Relaxed structures: Ni2InTe

Films of Ni2InTe were cut with (010) or (100) faces. Each has the bulk's composition, and bare surfaces. Indices refer to the conventional cell of the ordered crystal (Pbcm). The in-plane lattice was held at the bulk's, and all atoms relaxed.

The (010) surface of Ni2InTe (Pbcm), 10.2 Å film, relaxed in r2SCAN:
24
Lattice="5.1183 0 0 0 7.9996 0 0 0 22.1589" pbc="T T F"
Te 1.28 7.035 6.436
In 1.28 2.986 7.014
Ni 0.042 5.182 7.71
Ni 2.517 5.182 7.71
Ni 0.009 0.817 7.786
Ni 2.55 0.817 7.786
In 3.839 3.058 8.66
Te 3.839 6.926 8.856
Te 1.28 1.044 9.956
In 1.28 4.931 10.05
Ni 0 2.887 11.079
Ni 2.559 2.887 11.079
Ni 0 7.079 11.079
Ni 2.559 7.079 11.079
In 3.839 4.931 12.109
Te 3.839 1.044 12.203
Te 1.28 6.926 13.302
In 1.28 3.058 13.499
Ni 2.568 0.817 14.373
Ni 5.11 0.817 14.373
Ni 2.601 5.182 14.449
Ni 5.076 5.182 14.449
In 3.839 2.986 15.145
Te 3.839 7.035 15.723

The (010) surface of Ni2InTe (Pbcm), 10.2 Å film, relaxed in PBEsol:
24
Lattice="5.0654 0 0 0 7.944 0 0 0 22.1589" pbc="T T F"
Te 1.266 6.98 6.486
In 1.266 2.967 7.024
Ni 0.028 5.138 7.717
Ni 2.504 5.138 7.717
Ni 0.002 0.818 7.791
Ni 2.531 0.818 7.791
In 3.799 3.033 8.693
Te 3.799 6.886 8.865
Te 1.266 1.031 9.958
In 1.266 4.902 10.045
Ni 0 2.87 11.079
Ni 2.533 2.87 11.079
Ni 0 7.031 11.079
Ni 2.533 7.031 11.079
In 3.799 4.902 12.114
Te 3.799 1.031 12.201
Te 1.266 6.886 13.294
In 1.266 3.033 13.466
Ni 2.534 0.818 14.368
Ni 5.064 0.818 14.368
Ni 2.561 5.138 14.442
Ni 5.037 5.138 14.442
In 3.799 2.967 15.135
Te 3.799 6.98 15.673

The (100) surface of Ni2InTe (Pbcm), 7.9 Å film, relaxed in r2SCAN:
16
Lattice="6.8073 0 0 0 5.1183 0 0 0 19.0546" pbc="T T F"
In 0.595 1.28 6.504
In 2.809 3.839 6.504
Ni 5.105 0 6.712
Ni 5.105 2.559 6.712
Te 3.873 1.28 8.422
Te 6.338 3.839 8.422
Ni 1.702 0 8.696
Ni 1.702 2.559 8.696
Ni 5.105 0 10.359
Ni 5.105 2.559 10.359
Te 0.469 1.28 10.632
Te 2.934 3.839 10.632
Ni 1.702 0 12.343
Ni 1.702 2.559 12.343
In 3.998 1.28 12.551
In 6.213 3.839 12.551

The (100) surface of Ni2InTe (Pbcm), 7.9 Å film, relaxed in PBEsol:
16
Lattice="6.7771 0 0 0 5.0654 0 0 0 19.0546" pbc="T T F"
In 0.595 1.266 6.538
In 2.793 3.799 6.538
Ni 5.083 0 6.706
Ni 5.083 2.533 6.706
Te 3.868 1.266 8.436
Te 6.297 3.799 8.436
Ni 1.694 0 8.706
Ni 1.694 2.533 8.706
Ni 5.083 0 10.349
Ni 5.083 2.533 10.349
Te 0.48 1.266 10.618
Te 2.909 3.799 10.618
Ni 1.694 0 12.349
Ni 1.694 2.533 12.349
In 3.984 1.266 12.517
In 6.182 3.799 12.517
